Relaxed structures: RhPd

Biaxial strain was applied to RhPd in the (0001) plane. Positive strain is tensile. Indices refer to the conventional cell of the ordered crystal (R-3m). On the cubic axes of the simpler crystal in which Rh and Pd aren't told apart, (0001) is of the type {111}. The atoms and the rest of the lattice relaxed, so that the only stress is the imposed one.

RhPd (R-3m), +0.75% biaxial strain in the (0001) plane, relaxed in PBEsol (Quantum ESPRESSO):
{"group": "R-3m", "cell": {"a": 2.732, "c": 26.336}, "sites": [["Pd", "6c", 0, 0, 0.1237], ["Rh", "6c", 0, 0, 0.3731]]}

RhPd (R-3m), +1.5% biaxial strain in the (0001) plane, relaxed in PBEsol (Quantum ESPRESSO):
{"group": "R-3m", "cell": {"a": 2.753, "c": 26.196}, "sites": [["Pd", "6c", 0, 0, 0.1237], ["Rh", "6c", 0, 0, 0.3731]]}

RhPd (R-3m), +2.25% biaxial strain in the (0001) plane, relaxed in PBEsol (Quantum ESPRESSO):
{"group": "R-3m", "cell": {"a": 2.773, "c": 26.059}, "sites": [["Pd", "6c", 0, 0, 0.1237], ["Rh", "6c", 0, 0, 0.3731]]}

RhPd (R-3m), +2.25% biaxial strain in the (0001) plane, other dimensions held, relaxed in PBEsol (Quantum ESPRESSO):
{"group": "R-3m", "cell": {"a": 2.773, "c": 26.482}, "sites": [["Pd", "6c", 0, 0, 0.1235], ["Rh", "6c", 0, 0, 0.3729]]}
